Relaxed structures: Mg2GeO4

A uniaxial stress strained Mg2GeO4 along [11-20]. Positive strain is tensile. Indices refer to the conventional cell of the ordered crystal (P-3m1). The atoms and the rest of the lattice relaxed, so that the only stress is the imposed one.

Mg2GeO4 (P-3m1), -1.6% uniaxial strain along [11-20], relaxed in r2SCAN (VASP):
{"group": "C2/m", "cell": {"a": 10.425, "b": 5.887, "c": 4.949, "beta": 90.18}, "sites": [["Ge", "4i", 0.1655, 0.5, 0.0623], ["Mg", "2a", 0, 0, 0], ["Mg", "2d", 0, 0.5, 0.5], ["Mg", "4f", 0.25, 0.25, 0.5], ["O", "4i", 0.1656, 0.5, 0.7116], ["O", "4i", 0.1833, 0, 0.7691], ["O", "8j", 0.0899, 0.2693, 0.2318]]}

Mg2GeO4 (P-3m1), -1.6% uniaxial strain along [11-20], relaxed in PBE (VASP):
{"group": "C2/m", "cell": {"a": 10.58, "b": 5.969, "c": 5.001, "beta": 90.23}, "sites": [["Ge", "4i", 0.1652, 0.5, 0.0623], ["Mg", "2a", 0, 0, 0], ["Mg", "2d", 0, 0.5, 0.5], ["Mg", "4f", 0.25, 0.25, 0.5], ["O", "4i", 0.1655, 0.5, 0.7116], ["O", "4i", 0.1841, 0, 0.7686], ["O", "8j", 0.0899, 0.2698, 0.2318]]}

Mg2GeO4 (P-3m1), -0.8% uniaxial strain along [11-20], relaxed in r2SCAN (VASP):
{"group": "C2/m", "cell": {"a": 10.39, "b": 5.935, "c": 4.945, "beta": 90.09}, "sites": [["Ge", "4i", 0.1661, 0.5, 0.0624], ["Mg", "2a", 0, 0, 0], ["Mg", "2d", 0, 0.5, 0.5], ["Mg", "4f", 0.25, 0.25, 0.5], ["O", "4i", 0.1661, 0.5, 0.7114], ["O", "4i", 0.1822, 0, 0.7688], ["O", "8j", 0.0903, 0.2706, 0.2316]]}

Mg2GeO4 (P-3m1), -0.8% uniaxial strain along [11-20], relaxed in PBE (VASP):
{"group": "C2/m", "cell": {"a": 10.542, "b": 6.017, "c": 4.997, "beta": 90.11}, "sites": [["Ge", "4i", 0.1659, 0.5, 0.0625], ["Mg", "2a", 0, 0, 0], ["Mg", "2d", 0, 0.5, 0.5], ["Mg", "4f", 0.25, 0.25, 0.5], ["O", "4i", 0.1661, 0.5, 0.7114], ["O", "4i", 0.1829, 0, 0.7684], ["O", "8j", 0.0904, 0.2712, 0.2317]]}

Mg2GeO4 (P-3m1), +0.8% uniaxial strain along [11-20], relaxed in r2SCAN (VASP):
{"group": "C2/m", "cell": {"a": 10.328, "b": 6.031, "c": 4.936, "beta": 90.09}, "sites": [["Ge", "4i", 0.1673, 0.5, 0.9373], ["Mg", "2a", 0, 0, 0], ["Mg", "2d", 0, 0.5, 0.5], ["Mg", "4f", 0.25, 0.25, 0.5], ["O", "4i", 0.1672, 0.5, 0.289], ["O", "4i", 0.1802, 0, 0.2316], ["O", "8j", 0.091, 0.2733, 0.7687]]}

Mg2GeO4 (P-3m1), +0.8% uniaxial strain along [11-20], relaxed in PBE (VASP):
{"group": "C2/m", "cell": {"a": 10.472, "b": 6.114, "c": 4.989, "beta": 90.12}, "sites": [["Ge", "4i", 0.1674, 0.5, 0.9371], ["Mg", "2a", 0, 0, 0], ["Mg", "2d", 0, 0.5, 0.5], ["Mg", "4f", 0.25, 0.25, 0.5], ["O", "4i", 0.1672, 0.5, 0.2889], ["O", "4i", 0.1805, 0, 0.2316], ["O", "8j", 0.0913, 0.274, 0.7684]]}

Mg2GeO4 (P-3m1), +1.6% uniaxial strain along [11-20], relaxed in r2SCAN (VASP):
{"group": "C2/m", "cell": {"a": 10.299, "b": 6.079, "c": 4.931, "beta": 90.19}, "sites": [["Ge", "4i", 0.1679, 0.5, 0.9371], ["Mg", "2a", 0, 0, 0], ["Mg", "2d", 0, 0.5, 0.5], ["Mg", "4f", 0.25, 0.25, 0.5], ["O", "4i", 0.1678, 0.5, 0.2892], ["O", "4i", 0.1792, 0, 0.2318], ["O", "8j", 0.0914, 0.2747, 0.7688]]}

Mg2GeO4 (P-3m1), +1.6% uniaxial strain along [11-20], relaxed in PBE (VASP):
{"group": "C2/m", "cell": {"a": 10.439, "b": 6.163, "c": 4.985, "beta": 90.23}, "sites": [["Ge", "4i", 0.1682, 0.5, 0.937], ["Mg", "2a", 0, 0, 0], ["Mg", "2d", 0, 0.5, 0.5], ["Mg", "4f", 0.25, 0.25, 0.5], ["O", "4i", 0.1678, 0.5, 0.2891], ["O", "4i", 0.1793, 0, 0.2316], ["O", "8j", 0.0918, 0.2754, 0.7684]]}

Mg2GeO4 (P-3m1), +1.6% uniaxial strain along [11-20], other dimensions held, relaxed in r2SCAN (VASP):
{"group": "C2/m", "cell": {"a": 10.363, "b": 6.079, "c": 4.939, "beta": 90.0}, "sites": [["Ge", "4i", 0.1675, 0.5, 0.063], ["Mg", "2a", 0, 0, 0], ["Mg", "2d", 0, 0.5, 0.5], ["Mg", "4f", 0.25, 0.25, 0.5], ["O", "4i", 0.1675, 0.5, 0.711], ["O", "4i", 0.1802, 0, 0.7683], ["O", "8j", 0.0914, 0.2747, 0.2311]]}

Mg2GeO4 (P-3m1), +1.6% uniaxial strain along [11-20], other dimensions held, relaxed in PBE (VASP):
{"group": "C2/m", "cell": {"a": 10.506, "b": 6.163, "c": 4.993, "beta": 90.0}, "sites": [["Ge", "4i", 0.1676, 0.5, 0.0632], ["Mg", "2a", 0, 0, 0], ["Mg", "2d", 0, 0.5, 0.5], ["Mg", "4f", 0.25, 0.25, 0.5], ["O", "4i", 0.1675, 0.5, 0.7112], ["O", "4i", 0.1805, 0, 0.7682], ["O", "8j", 0.0917, 0.2754, 0.2315]]}
